Orthorhombic TaNb3C4 from first principles

This crystal was modelled from TaNb3N4 (Pmmm; itself made from NbN by substitution) by replacing N by C.

How was it computed?
PBEsol: plane-wave DFT (VASP), gave the structure
MACE-MPA-0: machine-learned potential, relaxed for itself

Computing times, on virtual CPUs of a shared server
Method | k-points | One run
PBEsol (VASP) | 12×9×6 | 87 s on 6 CPUs
MACE-MPA-0 | n/a | under 1 s on 1 CPU
One run is the wall time to compute the 8-atom cell from scratch, at fixed geometry with those k-points, plus any analysis of its bands, orbitals and charges, which differs between methods.

The density of states is a broadened average over interpolated bands, and can be 20% or more from the value at the Fermi level itself. The formation energy's elemental references include diamond-cubic C.

Where are the atoms?
{"space_group": "Pmmm (No. 47)", "abc_angstrom": [3.146, 4.446, 6.29], "angles": [90, 90, 90], "sites": [["C", "2q", 0, 0, 0.2476], ["C", "1h", 0.5, 0.5, 0.5], ["C", "1f", 0.5, 0.5, 0], ["Nb", "2r", 0, 0.5, 0.2522], ["Nb", "1d", 0.5, 0, 0.5], ["Ta", "1b", 0.5, 0, 0]]}

What does the calculation predict?
Property | PBEsol | MACE-MPA-0
Formation energy (eV/atom) | −0.648 | −0.572
Volume per atom (Å³) | 11.00 | 11.37
Bulk modulus (GPa) | n/a | 345
Density of states at E_F (states/eV per atom) | 0.34 | n/a

It has no band gap in PBEsol, and the states at the Fermi level are mainly Nb d and C p.

What has been measured?
A sample of this composition has been made, with a cell that fits Fm-3m (Demirskyi et al., 2022).

What is known of its stability?
At 0 K, MACE-MPA-0 finds no imaginary vibration in a supercell of 32 atoms.